Orthorhombic HfFeSn from first principles

The starting structure is that of HfRhGe (Pnma), with Rh replaced by Fe, and Ge replaced by Sn.

Method
VASP relaxed the atoms and the lattice in PBE, with PBE PAW potentials (Fe_pv, Sn_d, Hf_pv), a 520 eV cutoff, Gaussian smearing of 0.1 eV and 4×6×4 k-points along the computed cell's own vectors. The spins are collinear and spin–orbit coupling is left out, so no moment has an orbital part. An atom's moment is the part within a sphere round it, so the atoms' moments needn't add up to the cell's.

Computing times, on virtual CPUs of a shared server
Method | k-points | Work | Runs | Total CPU time
PBE (VASP) | 4×6×4 | 1 cell of 12 atoms, relaxed | 7 | 8 h
A total includes any relaxation, mostly from another method's geometry, and further runs for band edges, spin states, other properties or references, whose cells and meshes can differ.

The PBE formation energy is against the pure elements, each relaxed by the same method, and has no fitted corrections. In a test on known compounds, such values lay typically 0.05 eV per atom from measured enthalpies, and over 0.18 in one case of ten. It doesn't show whether the crystal is stable against other compounds.

Structure
The crystal is orthorhombic, Pnma (No. 62), with a = 6.691 Å, b = 4.410 Å, c = 7.348 Å. These and the sites are of the conventional cell, and the computed one has 12 atoms.

Element | Site | Position | Spin moment in PBE (μB)
Fe | 4c | 0.1467, 1/4, 0.5588 | 0.00
Sn | 4c | 0.2401, 3/4, 0.4003 | 0.00
Hf | 4c | 0.4898, 1/4, 0.2663 | 0.00

Results
Property | Method and value
Net spin moment of the 12-atom cell | PBE gives 0.00 μB
Formation energy | PBE gives −0.216 eV/atom
Volume | PBE gives 18.07 Å³ per atom

In PBE the state given has no atom with a moment of 0.1 μB or more, and no gap or one of under 0.1 eV. Its spins started with sizes of 3 μB on Fe. The crystal was first relaxed from a start with parallel spins, and two other patterns of signs were then tried at that geometry. Both ended with much the same moments as the first. An order that wasn't tried may lie lower. The relaxation kept the symmetry of the atoms and their starting spins. Any distortions of under 0.02 Å were then averaged out.